Relaxed structures: Y4PtGa12

In Y4PtGa12, one Ga atom in 24 (12-fold site) was replaced by Si, In or Sn. All runs used one cell of 34 atoms, in which the atoms and the lattice relaxed.

Y4PtGa12 (Im-3m), relaxed in r2SCAN:
{"group": "Im-3m", "cell": {"a": 8.572}, "sites": [["Ga", "12d", 0, 0.25, 0.5], ["Ga", "12e", 0, 0, 0.2978], ["Pt", "2a", 0, 0, 0], ["Y", "8c", 0.25, 0.25, 0.25]]}

Y4PtGa12 (Im-3m), relaxed in PBEsol:
{"group": "Im-3m", "cell": {"a": 8.507}, "sites": [["Ga", "12d", 0, 0.25, 0.5], ["Ga", "12e", 0, 0, 0.2977], ["Pt", "2a", 0, 0, 0], ["Y", "8c", 0.25, 0.25, 0.25]]}

Si substituting for Ga (12-fold site) in Y4PtGa12 (Im-3m), 1 in 24, relaxed in r2SCAN:
{"group": "P-4m2", "cell": {"a": 8.55, "c": 8.594}, "sites": [["Ga", "1a", 0, 0, 0], ["Ga", "1b", 0.5, 0.5, 0], ["Ga", "1c", 0.5, 0.5, 0.5], ["Ga", "2g", 0, 0.5, 0.5492], ["Ga", "2g", 0, 0.5, 0.9534], ["Ga", "4j", 0, 0.1998, 0.2486], ["Ga", "4j", 0, 0.2506, 0.752], ["Ga", "4k", 0.2505, 0.5, 0.7492], ["Ga", "4k", 0.2983, 0.5, 0.2513], ["Pt", "2g", 0, 0.5, 0.2525], ["Si", "1d", 0, 0, 0.5], ["Y", "4h", 0.2503, 0.2503, 0], ["Y", "4i", 0.2468, 0.2468, 0.5]]}

Si substituting for Ga (12-fold site) in Y4PtGa12 (Im-3m), 1 in 24, relaxed in PBEsol:
{"group": "P-4m2", "cell": {"a": 8.484, "c": 8.533}, "sites": [["Ga", "1a", 0, 0, 0], ["Ga", "1b", 0.5, 0.5, 0], ["Ga", "1c", 0.5, 0.5, 0.5], ["Ga", "2g", 0, 0.5, 0.5488], ["Ga", "2g", 0, 0.5, 0.9536], ["Ga", "4j", 0, 0.2001, 0.2486], ["Ga", "4j", 0, 0.2505, 0.7518], ["Ga", "4k", 0.2504, 0.5, 0.7492], ["Ga", "4k", 0.2981, 0.5, 0.2513], ["Pt", "2g", 0, 0.5, 0.2521], ["Si", "1d", 0, 0, 0.5], ["Y", "4h", 0.2503, 0.2503, 0], ["Y", "4i", 0.2467, 0.2467, 0.5]]}

In substituting for Ga (12-fold site) in Y4PtGa12 (Im-3m), 1 in 24, relaxed in r2SCAN:
{"group": "P-4m2", "cell": {"a": 8.618, "c": 8.592}, "sites": [["Ga", "1a", 0, 0, 0], ["Ga", "1b", 0.5, 0.5, 0], ["Ga", "1c", 0.5, 0.5, 0.5], ["Ga", "2g", 0, 0.5, 0.547], ["Ga", "2g", 0, 0.5, 0.9524], ["Ga", "4j", 0, 0.2059, 0.2449], ["Ga", "4j", 0, 0.2527, 0.7503], ["Ga", "4k", 0.2498, 0.5, 0.7509], ["Ga", "4k", 0.2978, 0.5, 0.2486], ["In", "1d", 0, 0, 0.5], ["Pt", "2g", 0, 0.5, 0.2493], ["Y", "4h", 0.2503, 0.2503, 0], ["Y", "4i", 0.254, 0.254, 0.5]]}

In substituting for Ga (12-fold site) in Y4PtGa12 (Im-3m), 1 in 24, relaxed in PBEsol:
{"group": "P-4m2", "cell": {"a": 8.551, "c": 8.53}, "sites": [["Ga", "1a", 0, 0, 0], ["Ga", "1b", 0.5, 0.5, 0], ["Ga", "1c", 0.5, 0.5, 0.5], ["Ga", "2g", 0, 0.5, 0.5472], ["Ga", "2g", 0, 0.5, 0.9528], ["Ga", "4j", 0, 0.2058, 0.2448], ["Ga", "4j", 0, 0.2526, 0.7506], ["Ga", "4k", 0.25, 0.5, 0.7508], ["Ga", "4k", 0.2976, 0.5, 0.2487], ["In", "1d", 0, 0, 0.5], ["Pt", "2g", 0, 0.5, 0.2498], ["Y", "4h", 0.2503, 0.2503, 0], ["Y", "4i", 0.2539, 0.2539, 0.5]]}

Sn substituting for Ga (12-fold site) in Y4PtGa12 (Im-3m), 1 in 24, relaxed in r2SCAN:
{"group": "P-4m2", "cell": {"a": 8.619, "c": 8.615}, "sites": [["Ga", "1a", 0, 0, 0], ["Ga", "1b", 0.5, 0.5, 0], ["Ga", "1c", 0.5, 0.5, 0.5], ["Ga", "2g", 0, 0.5, 0.5484], ["Ga", "2g", 0, 0.5, 0.9538], ["Ga", "4j", 0, 0.2057, 0.2413], ["Ga", "4j", 0, 0.2552, 0.7529], ["Ga", "4k", 0.2504, 0.5, 0.7505], ["Ga", "4k", 0.2986, 0.5, 0.2494], ["Pt", "2g", 0, 0.5, 0.2517], ["Sn", "1d", 0, 0, 0.5], ["Y", "4h", 0.2512, 0.2512, 0], ["Y", "4i", 0.2531, 0.2531, 0.5]]}

Sn substituting for Ga (12-fold site) in Y4PtGa12 (Im-3m), 1 in 24, relaxed in PBEsol:
{"group": "P-4m2", "cell": {"a": 8.551, "c": 8.555}, "sites": [["Ga", "1a", 0, 0, 0], ["Ga", "1b", 0.5, 0.5, 0], ["Ga", "1c", 0.5, 0.5, 0.5], ["Ga", "2g", 0, 0.5, 0.5484], ["Ga", "2g", 0, 0.5, 0.9543], ["Ga", "4j", 0, 0.2058, 0.2411], ["Ga", "4j", 0, 0.2548, 0.753], ["Ga", "4k", 0.2503, 0.5, 0.7505], ["Ga", "4k", 0.2984, 0.5, 0.2495], ["Pt", "2g", 0, 0.5, 0.252], ["Sn", "1d", 0, 0, 0.5], ["Y", "4h", 0.2512, 0.2512, 0], ["Y", "4i", 0.2529, 0.2529, 0.5]]}
